Relaxed structures: CoPt2Ni9

A uniaxial stress strained CoPt2Ni9 along [100]. Positive strain is tensile. The atoms and the rest of the lattice relaxed, so that the only stress is the imposed one.

CoPt2Ni9 (P4/mmm), spin-polarized, relaxed in r2SCAN (VASP):
{"group": "P4/mmm", "cell": {"a": 3.601, "c": 10.624}, "sites": [["Co", "1a", 0, 0, 0], ["Ni", "1c", 0.5, 0.5, 0], ["Ni", "2e", 0, 0.5, 0.5], ["Ni", "2h", 0.5, 0.5, 0.3276], ["Ni", "4i", 0, 0.5, 0.1555], ["Pt", "2g", 0, 0, 0.3288]]}

CoPt2Ni9 (P4/mmm), -1.6% uniaxial strain along [100], spin-polarized, relaxed in r2SCAN (VASP):
{"group": "Pmmm", "cell": {"a": 3.544, "b": 3.621, "c": 10.697}, "sites": [["Co", "1a", 0, 0, 0], ["Ni", "1d", 0.5, 0, 0.5], ["Ni", "1f", 0.5, 0.5, 0], ["Ni", "1g", 0, 0.5, 0.5], ["Ni", "2r", 0, 0.5, 0.1561], ["Ni", "2s", 0.5, 0, 0.155], ["Ni", "2t", 0.5, 0.5, 0.3273], ["Pt", "2q", 0, 0, 0.329]]}

CoPt2Ni9 (P4/mmm), -1.6% uniaxial strain along [100], spin-polarized, relaxed in PBEsol (VASP):
{"group": "Pmmm", "cell": {"a": 3.505, "b": 3.582, "c": 10.702}, "sites": [["Co", "1a", 0, 0, 0], ["Ni", "1d", 0.5, 0, 0.5], ["Ni", "1f", 0.5, 0.5, 0], ["Ni", "1g", 0, 0.5, 0.5], ["Ni", "2r", 0, 0.5, 0.1569], ["Ni", "2s", 0.5, 0, 0.1559], ["Ni", "2t", 0.5, 0.5, 0.3267], ["Pt", "2q", 0, 0, 0.3297]]}

CoPt2Ni9 (P4/mmm), -0.8% uniaxial strain along [100], spin-polarized, relaxed in r2SCAN (VASP):
{"group": "Pmmm", "cell": {"a": 3.572, "b": 3.611, "c": 10.661}, "sites": [["Co", "1a", 0, 0, 0], ["Ni", "1d", 0.5, 0, 0.5], ["Ni", "1f", 0.5, 0.5, 0], ["Ni", "1g", 0, 0.5, 0.5], ["Ni", "2r", 0, 0.5, 0.1558], ["Ni", "2s", 0.5, 0, 0.1553], ["Ni", "2t", 0.5, 0.5, 0.3275], ["Pt", "2q", 0, 0, 0.3289]]}

CoPt2Ni9 (P4/mmm), -0.8% uniaxial strain along [100], spin-polarized, relaxed in PBEsol (VASP):
{"group": "Pmmm", "cell": {"a": 3.533, "b": 3.572, "c": 10.667}, "sites": [["Co", "1a", 0, 0, 0], ["Ni", "1d", 0.5, 0, 0.5], ["Ni", "1f", 0.5, 0.5, 0], ["Ni", "1g", 0, 0.5, 0.5], ["Ni", "2r", 0, 0.5, 0.1566], ["Ni", "2s", 0.5, 0, 0.1561], ["Ni", "2t", 0.5, 0.5, 0.3268], ["Pt", "2q", 0, 0, 0.3297]]}

CoPt2Ni9 (P4/mmm), +0.8% uniaxial strain along [100], spin-polarized, relaxed in r2SCAN (VASP):
{"group": "Pmmm", "cell": {"a": 3.592, "b": 3.63, "c": 10.589}, "sites": [["Co", "1a", 0, 0, 0], ["Ni", "1d", 0.5, 0, 0.5], ["Ni", "1f", 0.5, 0.5, 0], ["Ni", "1g", 0, 0.5, 0.5], ["Ni", "2r", 0, 0.5, 0.1557], ["Ni", "2s", 0.5, 0, 0.1552], ["Ni", "2t", 0.5, 0.5, 0.3278], ["Pt", "2q", 0, 0, 0.3288]]}

CoPt2Ni9 (P4/mmm), +0.8% uniaxial strain along [100], spin-polarized, relaxed in PBEsol (VASP):
{"group": "Pmmm", "cell": {"a": 3.552, "b": 3.59, "c": 10.596}, "sites": [["Co", "1a", 0, 0, 0], ["Ni", "1d", 0.5, 0, 0.5], ["Ni", "1f", 0.5, 0.5, 0], ["Ni", "1g", 0, 0.5, 0.5], ["Ni", "2r", 0, 0.5, 0.1566], ["Ni", "2s", 0.5, 0, 0.1561], ["Ni", "2t", 0.5, 0.5, 0.3269], ["Pt", "2q", 0, 0, 0.3296]]}

CoPt2Ni9 (P4/mmm), +1.6% uniaxial strain along [100], spin-polarized, relaxed in r2SCAN (VASP):
{"group": "Pmmm", "cell": {"a": 3.583, "b": 3.659, "c": 10.557}, "sites": [["Co", "1a", 0, 0, 0], ["Ni", "1d", 0.5, 0, 0.5], ["Ni", "1f", 0.5, 0.5, 0], ["Ni", "1g", 0, 0.5, 0.5], ["Ni", "2r", 0, 0.5, 0.1559], ["Ni", "2s", 0.5, 0, 0.1549], ["Ni", "2t", 0.5, 0.5, 0.3279], ["Pt", "2q", 0, 0, 0.3287]]}

CoPt2Ni9 (P4/mmm), +1.6% uniaxial strain along [100], spin-polarized, relaxed in PBEsol (VASP):
{"group": "Pmmm", "cell": {"a": 3.543, "b": 3.619, "c": 10.564}, "sites": [["Co", "1a", 0, 0, 0], ["Ni", "1d", 0.5, 0, 0.5], ["Ni", "1f", 0.5, 0.5, 0], ["Ni", "1g", 0, 0.5, 0.5], ["Ni", "2r", 0, 0.5, 0.1568], ["Ni", "2s", 0.5, 0, 0.1558], ["Ni", "2t", 0.5, 0.5, 0.327], ["Pt", "2q", 0, 0, 0.3296]]}

CoPt2Ni9 (P4/mmm), +1.6% uniaxial strain along [100], other dimensions held, spin-polarized, relaxed in r2SCAN (VASP):
{"group": "Pmmm", "cell": {"a": 3.601, "b": 3.659, "c": 10.624}, "sites": [["Co", "1a", 0, 0, 0], ["Ni", "1d", 0.5, 0, 0.5], ["Ni", "1f", 0.5, 0.5, 0], ["Ni", "1g", 0, 0.5, 0.5], ["Ni", "2r", 0, 0.5, 0.1559], ["Ni", "2s", 0.5, 0, 0.1551], ["Ni", "2t", 0.5, 0.5, 0.3279], ["Pt", "2q", 0, 0, 0.3288]]}

CoPt2Ni9 (P4/mmm), +1.6% uniaxial strain along [100], other dimensions held, spin-polarized, relaxed in PBEsol (VASP):
{"group": "Pmmm", "cell": {"a": 3.562, "b": 3.619, "c": 10.631}, "sites": [["Co", "1a", 0, 0, 0], ["Ni", "1d", 0.5, 0, 0.5], ["Ni", "1f", 0.5, 0.5, 0], ["Ni", "1g", 0, 0.5, 0.5], ["Ni", "2r", 0, 0.5, 0.1568], ["Ni", "2s", 0.5, 0, 0.156], ["Ni", "2t", 0.5, 0.5, 0.327], ["Pt", "2q", 0, 0, 0.3297]]}
